Relaxed structures: W2MoS4Se2

Sheets with different numbers of layers were taken from layered W2MoS4Se2, stacked as in the bulk. Each sheet stands free in vacuum, and its atoms and in-plane lattice relaxed.

W2MoS4Se2 (Cm), relaxed in PBE+D3(BJ) (VASP):
{"group": "Cm", "cell": {"a": 12.406, "b": 3.198, "c": 9.613, "beta": 121.29}, "sites": [["Mo", "2a", 0.1679, 0.5, 0.3336], ["S", "2a", 0.0057, 0, 0.7495], ["S", "2a", 0.1687, 0.5, 0.0832], ["S", "2a", 0.2781, 0.5, 0.8041], ["S", "2a", 0.335, 0, 0.4167], ["Se", "2a", 0.1003, 0, 0.4775], ["Se", "2a", 0.4312, 0, 0.1391], ["W", "2a", 0.0011, 0, 0.9972], ["W", "2a", 0.3372, 0, 0.6677]]}

A sheet of W2MoS4Se2 (Cm), 1 layer, relaxed in PBE+D3(BJ) (VASP):
9
Lattice="8.4586 -0.0001 0 -0.605 3.1416 0 0 0 16.3054" pbc="T T F"
Se 3.616 0.696 6.489
Se 6.083 2.801 6.499
S 0.627 1.75 6.681
W 1.821 0.351 8.239
W 7.287 1.403 8.236
Mo 4.241 2.446 8.203
S 3.648 0.703 9.755
S 0.628 1.75 9.811
S 6.052 2.795 9.765

A sheet of W2MoS4Se2 (Cm), 2 layers, relaxed in PBE+D3(BJ) (VASP):
18
Lattice="8.4566 -0.0001 0 -0.6049 3.1408 0 0 0 22.4424" pbc="T T F"
Se 3.612 0.696 6.479
Se 6.078 2.799 6.481
S 0.628 1.75 6.668
W 1.816 0.35 8.229
W 7.283 1.403 8.216
Mo 4.241 2.445 8.191
S 3.647 0.702 9.738
S 6.056 2.795 9.744
S 0.617 1.748 9.797
Se 2.433 2.097 12.647
Se 5.496 1.058 12.656
S 0.042 0.008 12.827
Mo 3.658 0.704 14.36
W 0.632 1.75 14.385
W 6.098 2.803 14.386
S 5.47 1.053 15.918
S 2.456 2.102 15.908
S 0.047 0.009 15.958
